Sn3Ge3SeS3Te2 (P1)

This crystal was derived from Sn3Ge3Se4Te2 (Cm; itself made from GeSe by substitution) by replacing 75% of the Se by S in an ordered pattern, then rearranging the S and Se atoms into a pattern of space group P1.

How was it computed?
Structure relaxed by PBEsol in the program GPAW. Relaxed separately: the machine-learned potential PET-OMAD-S.

Computing times, on virtual CPUs of a shared Intel Xeon server
Method | k-points | One run
PBEsol (GPAW) | 3×3×3 | 7.1 min on 8 CPUs
r2SCAN (VASP) | 3×3×3 | not given
TM (VASP) | 3×3×3 | not given
HSE06 (VASP) | 2×2×2 | not given
PET-OMAD-S | n/a | under 1 s on 1 CPU
One run is the wall time to compute the 24-atom cell from scratch, at fixed geometry with those k-points, plus any analysis of its bands, orbitals and charges, which differs between methods.

The formation energy's elemental references include the S8 molecule.

Where are the atoms?
The crystal is triclinic (P1). Its primitive cell in POSCAR format:
Sn3Ge3SeS3Te2
1.0
0.0006 8.1099 0.001
1.8887 -0.0009 -8.015
-8.9561 -2.0282 0.0016
Ge S Se Sn Te
6 6 2 6 4
Direct
0.1686 0.6665 0.6707
0.6663 0.6693 0.6671
0.8337 0.3247 0.3286
0.3332 0.3322 0.3385
0.1617 0.2047 0.6493
0.665 0.2044 0.6454
0.0887 0.104 0.3673
0.594 0.1055 0.3678
0.2458 0.7106 0.9791
0.9151 0.4 0.6526
0.4078 0.4001 0.6469
0.7603 0.2276 0.0352
0.7452 0.7317 0.9895
0.2533 0.2399 0.0182
0.0018 0.0074 0.0223
0.5093 0.0058 0.0143
0.8322 0.8621 0.3296
0.3282 0.8567 0.3114
0.9986 0.4888 0.9723
0.4883 0.4889 0.9718
0.9181 0.9115 0.6779
0.4169 0.9098 0.6693
0.0847 0.5746 0.3386
0.5832 0.5732 0.3361

What is known of its stability?
At 0 K, PET-OMAD-S finds no imaginary vibration at the zone centre.

What does the calculation predict?
Method | Formation energy (eV/atom) | Volume per atom (Å³) | Bulk modulus (GPa)
PBEsol | −0.287 | 24.25 | n/a
PET-OMAD-S | −0.282 | 24.56 | 40

It has no band gap in PBEsol.